TiAg6Al (Pmm2)

This crystal was built from TiCu6Al (Pmm2; itself made from TiCu3 by substitution) by replacing Cu by Ag.

Structure relaxed by PBEsol in the program VASP. Also run on that structure: r2SCAN (VASP) and MGGAC (VASP). Relaxed separately: the machine-learned potential PET-OMat-S.

Computing times, on virtual CPUs of a shared AMD EPYC server
Method | k-points | One run
PBEsol (VASP) | 8×7×8 | 3.4 min on 6 CPUs
r2SCAN (VASP) | 8×7×8 | 5.3 min on 16 CPUs
MGGAC (VASP) | 8×7×8 | 13 min on 8 CPUs
PET-OMat-S | n/a | under 1 s on 1 CPU
One run is the wall time to compute the 8-atom cell from scratch, at fixed geometry with those k-points, plus any analysis of its bands, orbitals and charges, which differs between methods.

Optical values are for the mean permittivity over polarisations, from direct transitions, broadened by 0.1 eV or more, and lack excitons, local fields and phonons. They have a k-mesh of their own (12×10×12), which can leave them a few per cent off. Free electrons have Gaussian fillings of 0.2 eV here, and an assumed damping of 0.1 eV. In tests on known metals, the reflectance of orange or red light was typically 5 points off, but up to 30 in coloured ones such as copper and gold. In tests on known crystals, the index and extinction at 193 nm were typically 0.1 off, and at times 0.6. MGGAC is a meta-GGA whose exchange comes from a model hole and depends on the kinetic energy density alone. The density of states is a broadened average over interpolated bands, and can be 20% or more from the value at the Fermi level itself. The spins were started parallel, and another order may lie lower.

The crystal is orthorhombic (Pmm2). Its primitive cell in extended XYZ format, in Å:
8
Lattice="-4.6948 0 0 0 5.5865 0 0 0 -4.9579" pbc="T T T"
Al -2.347 2.793 -1.728
Ti 0 0 -3.255
Ag 0 4.182 -0.787
Ag -2.347 4.188 -4.166
Ag -2.347 0 -1.709
Ag 0 2.793 -3.235
Ag -2.347 1.398 -4.166
Ag 0 1.404 -0.787

At 0 K, PET-OMat-S finds no imaginary vibration in a supercell of 64 atoms.

Property | PBEsol | PET-OMat-S | r2SCAN | MGGAC
Formation energy (eV/atom) | −0.011 | 0.021 | n/a | n/a
Spin moment per atom (μB) | 0.05 | n/a | 0.11 | 0.11
Volume per atom (Å³) | 16.25 | 17.19 | n/a | n/a
Reflectance at 589 nm (%) | 65.8 | n/a | 62.4 | 63.1
Refractive index at 589 nm | 3.61 | n/a | 3.37 | 3.22
Extinction coefficient at 193 nm | 1.72 | n/a | 1.72 | 1.69
Bulk modulus (GPa) | n/a | 97 | n/a | n/a
Density of states at E_F (states/eV per atom) | 0.49 | n/a | 0.40 | 0.41

It has no band gap in PBEsol. r2SCAN-L in the program VASP has no result, as it failed a test of convergence. The hybrid HSE06 in the program VASP has no result, as it failed a test of convergence.